Crystal record: NaFeP2S7 (C2)

NaFeP2S7 was derived from NaCrP2S7 (C2; itself made from KCrP2S7 by substitution) by replacing Cr by Fe.

How was it computed?
Structure relaxed by PBE in the program VASP. Also run on that structure: LAK (VASP). Relaxed separately: the machine-learned potential PET-OMat-S.

Computing times, on virtual CPUs of a shared server
Method | k-points | One run
PBE (VASP) | 4×4×4 | 5.9 min on 2 CPUs
LAK (VASP) | 4×4×4 | 6.6 min on 6 CPUs
PET-OMat-S | n/a | under 1 s on 1 CPU
One run is the wall time to compute the 11-atom cell from scratch, at fixed geometry with those k-points, plus any analysis of its bands, orbitals and charges, which differs between methods.

The formation energy's elemental references include orthorhombic P and the S8 molecule. The spins were started parallel, and another order may lie lower.

Where are the atoms?
The crystal is monoclinic (C2). Its primitive cell in POSCAR format:
NaFeP2S7
1.0
-6.4229 -0.0529 -0.0003
0.7191 -6.3828 -0.0003
1.0177 1.1483 6.5002
Na P S Fe
1 2 7 1
Direct
0.2 0.8 0.5
0.0417 0.3695 0.0728
0.6305 0.9583 0.9272
0.9689 0.0311 0
0.4943 0.1837 0.791
0.3271 0.4034 0.2639
0.5966 0.6729 0.7361
0.512 0.8554 0.1692
0.1446 0.488 0.8308
0.8163 0.5057 0.209
0.4837 0.5163 0

Na has 6 S at 3.04 to 3.24 Å; Fe has 6 S at 2.27 to 2.38 Å; P has 4 S at 2.03 to 2.14 Å.

What does the calculation predict?
Property | PBE | PET-OMat-S | LAK
Band gap (eV) | 0.12 | n/a | 0.00
Formation energy (eV/atom) | −0.379 | −0.402 | n/a
Spin moment per atom (μB) | 0.09 | n/a | 0.27
Volume per atom (Å³) | 24.25 | 24.66 | n/a
Bulk modulus (GPa) | n/a | 16 | n/a

The PBE gap is so narrow that the bands may be crossed or inverted.

What is known of its stability?
At 0 K, PET-OMat-S finds no imaginary vibration at the zone centre.